Relaxed structures: Zr5N2

In Zr5N2, one Zr atom in 20 (site 2 of 3) was replaced by Ti or Hf. All runs used one cell of 28 atoms, in which the atoms and the lattice relaxed.

Ti substituting for Zr (site 2 of 3) in Zr5N2 (P-1), 1 in 20, relaxed in r2SCAN:
28
Lattice="7.2407 -2.7463 0.0155 -1.5267 5.5036 6.0703 -1.517 -5.456 6.0278" pbc="T T T"
Zr 6.86 -3.116 1.523
N 1.702 -1.32 1.834
Zr 3.712 -2.38 2.212
Zr 0.758 -3.055 2.889
Zr 5.006 0.319 3.166
Zr 2.009 -0.312 3.83
N 4.012 -1.382 4.222
Zr -1.126 0.443 4.526
N 0.945 -4.117 4.848
N 0.939 1.396 4.819
Zr 2.955 -3.076 5.24
Zr 2.945 2.394 5.254
Zr -0.008 3.114 5.914
Zr -0.02 -2.409 5.96
Zr 4.202 -5.812 6.167
Zr 4.197 -0.313 6.192
Zr 1.253 -5.098 6.853
Zr 1.222 0.367 6.864
N 3.269 -4.062 7.244
N 3.244 1.422 7.256
Zr -1.889 -0.409 7.569
N 0.161 -1.375 7.933
Zr 2.178 -2.378 8.28
Ti -0.715 -3.006 9.013
Zr 3.428 0.37 9.213
Zr 0.462 -0.336 9.897
N 2.484 -1.363 10.27
Zr 4.574 -2.288 10.603

Ti substituting for Zr (site 2 of 3) in Zr5N2 (P-1), 1 in 20, relaxed in PBEsol:
28
Lattice="7.1627 -2.7242 0.005 -1.519 5.459 6.0052 -1.5092 -5.4121 5.9634" pbc="T T T"
Zr -0.378 -0.371 1.493
N 1.677 -1.31 1.809
Zr 3.67 -2.354 2.174
Zr 0.738 -3.04 2.835
Zr 4.951 0.325 3.143
Zr 1.978 -0.319 3.792
N 3.965 -1.374 4.17
Zr -1.119 0.444 4.474
N 0.925 -4.088 4.791
N 0.921 1.38 4.764
Zr 2.916 -3.059 5.17
Zr 2.908 2.367 5.183
Zr -0.021 3.094 5.83
Zr -0.033 -2.382 5.873
Zr 4.155 -5.771 6.117
Zr 4.15 -0.316 6.136
Zr 1.227 -5.048 6.785
Zr 1.197 0.371 6.793
N 3.224 -4.026 7.16
N 3.201 1.413 7.173
Zr -1.88 -0.41 7.489
N 0.146 -1.36 7.841
Zr 2.147 -2.35 8.178
Ti -0.726 -2.986 8.893
Zr 3.384 0.374 9.127
Zr 0.442 -0.341 9.795
N 2.447 -1.354 10.157
Zr 4.509 -2.269 10.479

Hf substituting for Zr (site 2 of 3) in Zr5N2 (P-1), 1 in 20, relaxed in r2SCAN:
28
Lattice="7.2492 -2.7627 0.0141 -1.534 5.5257 6.0536 -1.53 -5.5147 6.0443" pbc="T T T"
Zr -0.38 -0.428 1.513
N 1.71 -1.354 1.836
Zr 3.725 -2.387 2.21
Zr 0.762 -3.111 2.881
Zr 4.964 0.349 3.182
Zr 1.991 -0.369 3.847
N 4.006 -1.404 4.226
Zr -1.148 0.446 4.535
N 0.944 1.368 4.846
N 0.945 -4.163 4.859
Zr 2.961 -3.13 5.238
Zr 2.957 2.39 5.238
Zr -0.004 -2.406 5.91
Zr -0.006 3.124 5.906
Zr 4.194 -5.871 6.205
Zr 4.186 -0.347 6.204
Zr 1.224 -5.137 6.876
Zr 1.219 0.377 6.871
N 3.244 -4.109 7.25
N 3.238 1.411 7.252
Zr -1.913 -0.437 7.561
N 0.171 -1.365 7.897
Zr 2.194 -2.384 8.267
Hf -0.761 -3.106 8.938
Zr 3.422 0.361 9.229
Zr 0.456 -0.368 9.9
N 2.477 -1.395 10.277
Zr -2.682 0.45 10.587

Hf substituting for Zr (site 2 of 3) in Zr5N2 (P-1), 1 in 20, relaxed in PBEsol:
28
Lattice="7.1704 -2.74 0.0037 -1.5263 5.4792 5.9892 -1.5219 -5.4693 5.981" pbc="T T T"
Zr -0.378 -0.43 1.498
N 1.686 -1.341 1.811
Zr 3.682 -2.361 2.174
Zr 0.744 -3.093 2.829
Zr 4.909 0.354 3.16
Zr 1.962 -0.374 3.809
N 3.959 -1.395 4.176
Zr -1.142 0.445 4.487
N 0.924 -4.132 4.803
N 0.923 1.352 4.791
Zr 2.921 -3.111 5.17
Zr 2.918 2.364 5.171
Zr -0.018 -2.379 5.825
Zr -0.021 3.102 5.823
Zr 4.139 -0.351 6.15
Zr 4.145 -5.829 6.152
Zr 1.2 -5.089 6.806
Zr 1.196 0.379 6.8
N 3.2 -4.073 7.169
N 3.196 1.4 7.171
Zr -1.903 -0.437 7.481
N 0.156 -1.349 7.806
Zr 2.16 -2.358 8.166
Hf -0.771 -3.089 8.819
Zr 3.377 0.364 9.144
Zr 0.435 -0.373 9.798
N 2.437 -1.387 10.165
Zr 4.501 -2.291 10.479
